Trigonal Mg2CdZn3Se6 from first principles

This crystal was derived from MgZnSe2 (P3m1; itself made from MgZnO2 by substitution) by replacing 33.3% of the Mg by Cd in an ordered pattern.

How was it computed?
Our DFT code relaxed the cell in LDA, with our DFT code's soft PAW datasets, plane waves to 420 eV, Gaussian smearing of 0.02 eV. That geometry also served for the hybrid HSE06 (VASP). A copy was also relaxed with PBE+D3(BJ)+U (VASP; U = 5 eV on Zn d).

Where are the atoms?
The crystal is trigonal (P31m). Its primitive cell in extended XYZ format, in Å:
12
Lattice="0 0 6.6912 0 6.999 0 -6.0613 -3.4995 0" pbc="T T T"
Cd 0 2.333 3.415
Mg -4.041 2.333 3.397
Mg -2.02 -1.166 3.397
Zn -4.03 4.66 0.036
Zn -2.031 1.16 0.036
Zn 0 4.678 0.036
Se 0 2.333 6.013
Se -4.041 2.333 5.95
Se -2.02 -1.166 5.95
Se -3.999 4.642 2.447
Se -2.062 1.143 2.447
Se 0 4.714 2.447

What is known of its stability?
At 0 K, LDA finds no imaginary vibration at the zone centre.

What does the calculation predict?
Property | Method and value
Band gap (eV) | LDA gives 1.33, HSE06 gives 2.68, PBE+D3(BJ)+U gives 1.61
Formation energy (eV/atom) | LDA gives −0.813
Volume per atom (Å³) | LDA gives 23.66, PBE+D3(BJ)+U gives 24.45
Mean static permittivity | LDA gives 9.2
Bulk modulus (GPa) | LDA gives 60

In LDA the gap is direct in this ordered cell; the valence edge is mainly Se p; the conduction edge is mainly Zn s and Se s. Local-orbital PBE in the program CP2K has no result, as it failed a test of convergence.

Computing times, on virtual CPUs of a shared Intel Xeon (Granite Rapids) server
Method | k-points | One run
LDA (our DFT code) | 4×4×4 | 73 s on 1 CPU
PBE+D3(BJ)+U (VASP) | 4×4×4 | not given
GLLB-SC (GPAW) | 4×4×4 | not given
HSE06 (VASP) | 2×2×2 | not given
One run is the wall time to compute the 12-atom cell from scratch, at fixed geometry with those k-points, plus any analysis of its bands, orbitals and charges, which differs between methods.